Relaxed structures from a DFT study of interstitial B in Nb2O5 (C2/c)

They can include metastable forms and reference structures, such as a clean host or a free molecule. Learned potentials proposed many of the starting structures, and made any amorphous part.

A periodic cell (BNb20O50, charge -1), relaxed in DD-RSH-CAM:
71
Lattice="6.3972 -7.3394 0.0298 -7.8231 -2.4465 5.3619 -4.9713 -7.3394 -5.4214" pbc="T T T"
Nb -0.79 -13.456 -4.11
O -5.529 -7.18 -4.076
Nb -3.504 -11.056 -4.047
Nb -3.484 -6.167 -3.794
B -4.613 -8.004 -3.463
O -1.794 -14.992 -3.39
O -1.795 -10.085 -3.396
O -4.396 -9.296 -3.119
O 2.12 -12.04 -2.716
O -7.143 -9.983 -2.672
O -0.744 -12.501 -2.636
O -0.693 -7.567 -2.603
O -3.247 -11.845 -2.06
O 3.143 -9.464 -2.021
O -3.019 -6.897 -1.89
Nb -1.575 -10.992 -1.402
O 0.321 -10.382 -1.403
Nb -7.817 -8.534 -1.418
Nb 2.21 -6.125 -1.375
O 0.457 -5.439 -1.351
O -6.053 -12.834 -1.339
Nb 2.079 -10.925 -1.296
O -6.081 -7.854 -1.288
Nb -1.355 -6.023 -1.279
Nb -4.322 -13.635 -1.215
Nb -4.23 -8.343 -1.231
O -2.429 -14.355 -0.677
O -8.803 -11.966 -0.73
O -2.418 -9.406 -0.725
O 3.939 -7.043 -0.716
O -2.397 -4.543 -0.652
O -4.907 -10.028 -0.197
O -4.933 -15.026 -0.13
O 1.472 -7.614 -0.122
O -4.913 -5.106 -0.089
O 1.494 -2.76 -0.115
O -7.821 -9.544 0.046
O -7.828 -14.51 0.063
O -1.491 -11.961 0.081
O -1.478 -2.202 0.057
O -1.363 -7.046 0.166
O -3.952 -12.574 0.646
O -10.235 -10.179 0.553
O -3.914 -7.582 0.666
O 2.43 -5.253 0.685
O -3.961 -2.763 0.651
O -6.732 -11.641 1.272
Nb -8.546 -10.987 1.293
Nb -4.952 -11.026 1.265
Nb -2.127 -8.593 1.314
O -6.738 -6.729 1.319
Nb -8.542 -6.159 1.274
Nb -2.15 -3.705 1.313
O -0.349 -9.21 1.354
Nb 1.456 -8.562 1.377
Nb -4.968 -6.069 1.4
O -0.362 -4.293 1.357
O -3.147 -10.101 1.959
O -9.479 -7.658 1.993
O -3.111 -5.208 2.04
O -5.633 -9.532 2.502
O 0.743 -7.106 2.618
O -5.589 -4.641 2.609
O -8.58 -5.132 2.734
O -2.162 -7.606 2.783
O -4.632 -7.039 3.347
O -4.667 -2.135 3.356
Nb -2.879 -11.018 3.977
Nb -2.855 -6.098 4.02
O -7.457 -3.065 4.023
Nb -5.649 -3.6 4.104

A periodic cell (BNb20O50, net moment 1 μB), relaxed in DD-RSH-CAM:
71
Lattice="6.3972 -7.3394 0.0298 -7.8231 -2.4465 5.3619 -4.9713 -7.3394 -5.4214" pbc="T T T"
O -5.444 -7.08 -4.183
Nb -0.855 -13.434 -4.114
Nb -3.513 -11.024 -4.039
Nb -3.457 -6.101 -3.861
B -4.566 -7.95 -3.662
O -1.742 -14.996 -3.402
O -1.79 -10.057 -3.386
O -4.395 -9.15 -3.126
O 2.13 -12.088 -2.717
O -7.156 -9.998 -2.672
O -0.756 -12.509 -2.633
O -0.695 -7.578 -2.605
O -3.235 -11.781 -2.065
O 3.131 -9.491 -2.033
O -3.089 -6.994 -1.918
O -6.052 -12.817 -1.359
Nb -1.574 -10.988 -1.381
O 0.348 -10.398 -1.405
Nb -7.821 -8.533 -1.409
Nb 2.178 -6.131 -1.389
Nb 2.085 -10.938 -1.276
O -6.061 -7.875 -1.323
Nb -1.401 -6.082 -1.287
O 0.412 -5.478 -1.324
Nb -4.326 -13.613 -1.241
Nb -4.236 -8.391 -1.108
O -2.414 -14.349 -0.688
O -8.813 -11.951 -0.736
O -2.406 -9.433 -0.653
O 3.921 -7.038 -0.721
O -2.393 -4.577 -0.656
O -4.924 -15.013 -0.218
O -4.911 -10.059 -0.149
O 1.479 -7.615 -0.122
O -4.908 -5.138 -0.085
O 1.493 -2.716 -0.096
O -7.82 -9.535 0.049
O -7.821 -14.488 0.079
O -1.478 -11.972 0.085
O -1.481 -2.193 0.066
O -1.401 -7.078 0.177
O -10.242 -10.145 0.545
O -3.96 -12.594 0.636
O -3.959 -2.785 0.622
O -3.913 -7.632 0.747
O 2.43 -5.225 0.698
O -6.744 -11.666 1.276
Nb -4.965 -11.072 1.309
Nb -8.551 -10.997 1.293
O -6.733 -6.75 1.341
Nb -8.529 -6.158 1.278
Nb -2.16 -3.704 1.314
O -0.327 -9.222 1.38
Nb -2.12 -8.613 1.363
Nb 1.447 -8.556 1.377
Nb -4.966 -6.075 1.418
O -0.344 -4.251 1.384
O -3.15 -10.121 1.997
O -9.483 -7.661 1.982
O -3.118 -5.217 2.039
O -5.655 -9.538 2.497
O 0.791 -7.072 2.574
O -5.6 -4.639 2.602
O -8.589 -5.137 2.733
O -2.15 -7.618 2.824
O -4.654 -2.121 3.341
O -4.645 -7.032 3.37
Nb -2.871 -11.002 3.983
Nb -2.857 -6.101 4.031
O -7.454 -3.066 4.02
Nb -5.636 -3.593 4.083

A periodic cell (BNb20O50, charge +1), relaxed in HSE06:
71
Lattice="6.3972 -7.3394 0.0298 -7.8231 -2.4465 5.3619 -4.9713 -7.3394 -5.4214" pbc="T T T"
Nb -0.71 -13.587 -4.201
Nb -3.509 -11.085 -4.069
O -5.253 -6.779 -4.107
Nb -3.505 -6.125 -4.084
O -1.779 -15.009 -3.448
O -1.683 -10.178 -3.398
O 2.21 -11.925 -2.859
O -4.201 -9.513 -2.828
O -7.065 -9.947 -2.637
O -0.753 -7.605 -2.589
O -0.467 -12.798 -2.239
O -3.142 -11.928 -2.086
O 3.111 -9.422 -2.049
O -3.231 -7.004 -2.049
Nb -4.245 -13.429 -1.387
O -6.021 -12.754 -1.388
Nb -1.428 -10.974 -1.375
Nb 2.196 -10.937 -1.374
O 0.361 -10.357 -1.372
Nb -7.948 -8.572 -1.439
Nb -4.149 -8.554 -1.355
O -6.03 -7.525 -1.404
B -6.037 -6.121 -1.394
Nb -1.444 -6.077 -1.376
Nb 2.131 -6.068 -1.359
O 0.338 -5.419 -1.358
O -2.431 -14.328 -0.704
O -8.829 -11.881 -0.74
O -2.442 -9.423 -0.728
O 3.932 -6.997 -0.716
O -2.531 -4.583 -0.682
O -5.223 -5.458 -0.517
O -4.908 -14.922 -0.189
O -5.01 -9.943 -0.18
O 1.443 -7.618 -0.17
O 1.479 -2.707 -0.12
O -7.855 -14.383 0.119
O -1.495 -11.898 0.133
O -7.831 -9.482 0.058
O -1.444 -7.066 0.099
O -1.506 -2.19 0.059
O -3.985 -12.505 0.625
O -10.3 -10.123 0.624
O -4.008 -2.834 0.65
O -3.905 -7.644 0.672
O 2.417 -5.233 0.678
O -6.756 -11.633 1.267
Nb -8.575 -11.044 1.297
Nb -4.975 -11.005 1.288
O -0.362 -9.222 1.339
Nb 1.431 -8.592 1.311
O -6.813 -6.743 1.326
Nb -8.566 -6.142 1.287
O -0.353 -4.313 1.341
Nb -2.151 -3.688 1.334
Nb -2.148 -8.563 1.355
Nb -4.946 -6.208 1.428
O -3.171 -10.083 1.971
O -9.545 -7.668 1.971
O -3.125 -5.174 1.999
O -5.669 -9.491 2.524
O -5.64 -4.595 2.525
O 0.734 -7.077 2.561
O -2.153 -7.58 2.835
O -8.6 -5.117 2.77
O -4.642 -6.992 3.376
O -4.647 -2.092 3.377
Nb -2.837 -10.972 3.984
Nb -2.842 -6.066 4.048
Nb -5.683 -3.675 4.048
O -1.058 -10.317 4.053

A periodic cell (BNb20O50, charge +1, net moment 2 μB), relaxed in DD-RSH-CAM:
71
Lattice="6.3972 -7.3394 0.0298 -7.8231 -2.4465 5.3619 -4.9713 -7.3394 -5.4214" pbc="T T T"
Nb -0.717 -13.588 -4.195
Nb -3.504 -11.075 -4.059
O -5.234 -6.742 -4.116
Nb -3.496 -6.12 -4.081
O -1.793 -15.006 -3.437
O -1.681 -10.167 -3.384
O 2.219 -11.94 -2.842
O -4.195 -9.517 -2.805
O -7.092 -9.939 -2.654
O -0.765 -7.598 -2.61
O -0.466 -12.798 -2.232
O -3.142 -11.93 -2.09
O 3.108 -9.435 -2.064
O -3.224 -7.011 -2.054
Nb -4.241 -13.428 -1.378
O -6.025 -12.799 -1.384
Nb -1.433 -10.974 -1.375
Nb 2.2 -10.94 -1.377
O 0.362 -10.387 -1.372
Nb -7.962 -8.571 -1.448
O -6.03 -7.532 -1.404
B -6.035 -6.123 -1.394
Nb -1.449 -6.08 -1.384
O 0.343 -5.47 -1.357
Nb -4.133 -8.551 -1.348
Nb 2.143 -6.081 -1.345
O -2.437 -14.334 -0.701
O -8.828 -11.894 -0.73
O -2.44 -9.427 -0.722
O 3.941 -7.016 -0.708
O -2.53 -4.587 -0.678
O -5.22 -5.458 -0.523
O -4.887 -14.914 -0.171
O -4.987 -9.932 -0.167
O 1.458 -7.612 -0.15
O 1.497 -2.696 -0.096
O -7.839 -9.491 0.034
O -1.522 -2.199 0.04
O -7.866 -14.394 0.094
O -1.504 -11.912 0.113
O -1.455 -7.071 0.078
O -3.989 -12.487 0.62
O -10.294 -10.113 0.614
O -4.013 -2.827 0.636
O -3.893 -7.642 0.663
O 2.409 -5.216 0.677
O -6.754 -11.589 1.266
Nb -8.578 -11.038 1.288
Nb -4.968 -10.992 1.291
O -0.362 -9.177 1.339
Nb -2.156 -8.555 1.349
Nb 1.437 -8.587 1.32
O -6.833 -6.714 1.332
Nb -8.574 -6.138 1.282
O -0.355 -4.271 1.342
Nb -2.161 -3.681 1.326
Nb -4.945 -6.213 1.424
O -3.165 -10.073 1.977
O -9.546 -7.654 1.977
O -3.119 -5.162 2.003
O -5.651 -9.499 2.544
O 0.744 -7.082 2.583
O -5.631 -4.611 2.552
O -2.168 -7.57 2.816
O -8.619 -5.113 2.752
O -4.652 -7.008 3.371
O -4.648 -2.099 3.373
Nb -2.846 -10.985 3.975
Nb -2.853 -6.074 4.041
O -1.06 -10.37 4.05
Nb -5.675 -3.682 4.054
